Relaxed structures: Hg2SSe

The S and Se atoms of Hg2SSe were arranged in different patterns on the sites that they share. All patterns used one cell of 16 atoms with 8 of these sites, and the atoms and the lattice relaxed.

Hg2SSe (Cm), relaxed in PBEsol (VASP):
{"group": "Cm", "cell": {"a": 7.367, "b": 4.25, "c": 6.963, "beta": 90.0}, "sites": [["Hg", "2a", 0.1656, 0.5, 0.9825], ["Hg", "2a", 0.3319, 0, 0.505], ["S", "2a", 0.1652, 0.5, 0.6163], ["Se", "2a", 0.3324, 0, 0.1216]]}
